Relaxed structures: Ti2SiGeO8

In Ti2SiGeO8, one Ti atom in 6 was replaced by Nb, Er or Ta. All runs used one cell of 36 atoms, in which the atoms and the lattice relaxed.

Ti2SiGeO8 (Immm), relaxed in PBEsol:
{"group": "Immm", "cell": {"a": 5.68, "b": 6.322, "c": 6.348}, "sites": [["Ge", "2a", 0, 0, 0], ["O", "4g", 0, 0.2983, 0], ["O", "4h", 0, 0.2067, 0.5], ["O", "8m", 0.2366, 0.5, 0.3132], ["Si", "2b", 0, 0.5, 0.5], ["Ti", "4f", 0.2492, 0, 0.5]]}

Nb substituting for Ti in Ti2SiGeO8 (Immm), 1 in 6, spin-polarized, relaxed in PBEsol:
36
Lattice="0 6.3601 0 -6.3662 0 0 3.1831 -3.1801 8.5486" pbc="T T T"
Ti -3.183 0 0.027
O -5.176 0 0.081
O -1.191 0 0.081
Si 0 0 1.418
O -3.183 1.305 1.432
O 0 1.839 1.413
Ge -3.183 3.18 1.392
O 0 4.521 1.413
O -3.183 5.055 1.432
O -5.18 0 2.772
O -1.186 0 2.772
Nb 0 3.18 2.833
Ti -3.183 0 2.854
O -4.362 3.18 2.934
O -2.004 3.18 2.934
O -3.183 -1.338 4.271
Ge 0 0 4.283
O -3.183 1.338 4.271
O 0 1.878 4.294
Si -3.183 3.18 4.304
O 0 4.482 4.294
O -1.988 3.18 5.626
O 1.988 3.18 5.626
Ti -3.183 0 5.658
O -1.191 0 5.779
O 1.191 0 5.779
Ti 0 3.18 5.776
O 0 -1.853 7.132
O -3.183 -1.297 7.113
Si 0 0 7.116
O -3.183 1.297 7.113
O 0 1.853 7.132
Ge -3.183 3.18 7.131
Ti -3.183 0 8.463
O -1.193 0 8.463
O 1.193 0 8.463

Er substituting for Ti in Ti2SiGeO8 (Immm), 1 in 6, spin-polarized, relaxed in PBEsol:
36
Lattice="0 6.3451 0 -6.423 0 0 3.2115 -3.1726 8.633" pbc="T T T"
O -5.211 0 0.031
Ti -3.212 0 0.006
O -1.212 0 0.031
O 0 1.788 1.26
O 0 4.557 1.26
Si 0 0 1.393
O -3.211 1.275 1.45
Ge -3.212 3.173 1.42
O -3.211 5.07 1.45
O -5.239 0 2.797
O -1.184 0 2.797
Ti -3.211 0 2.884
Er 0 3.173 2.865
O -4.338 3.173 2.967
O -2.085 3.173 2.967
O -3.212 -1.302 4.314
Ge 0 0 4.35
O -3.212 1.302 4.314
Si -3.211 3.173 4.342
O 0 1.837 4.484
O 0 4.508 4.484
Ti -3.211 0 5.741
O -2.019 3.173 5.681
O 2.019 3.173 5.681
Ti 0 3.173 5.821
O -1.205 0 5.872
O 1.205 0 5.872
O 0 -1.86 7.236
O -3.211 -1.28 7.155
Si 0 0 7.207
O -3.211 1.28 7.155
O 0 1.86 7.236
Ge -3.212 3.173 7.18
Ti -3.212 0 8.573
O -1.192 0 8.559
O 1.192 0 8.559

Ta substituting for Ti in Ti2SiGeO8 (Immm), 1 in 6, spin-polarized, relaxed in PBEsol:
36
Lattice="0 6.3604 0 -6.364 0 0 3.182 -3.1802 8.5562" pbc="T T T"
Ti -3.182 0 0.048
O -5.174 0 0.085
O -1.19 0 0.085
Si 0 0 1.419
O -3.182 1.312 1.433
O 0 1.849 1.416
Ge -3.182 3.18 1.389
O 0 4.512 1.416
O -3.182 5.049 1.433
O -5.179 0 2.775
O -1.185 0 2.775
Ta 0 3.18 2.841
Ti -3.182 0 2.856
O -4.363 3.18 2.937
O -2.001 3.18 2.937
O -3.182 -1.346 4.276
Ge 0 0 4.287
O -3.182 1.346 4.276
O 0 1.882 4.298
Si -3.182 3.18 4.31
O 0 4.478 4.298
Ti -3.182 0 5.642
O -1.987 3.18 5.636
O 1.987 3.18 5.636
O -1.191 0 5.778
O 1.191 0 5.778
Ti 0 3.18 5.809
O 0 -1.85 7.135
O -3.182 -1.299 7.12
Si 0 0 7.12
O -3.182 1.299 7.12
O 0 1.85 7.135
Ge -3.182 3.18 7.138
Ti -3.182 0 8.445
O -1.193 0 8.464
O 1.193 0 8.464
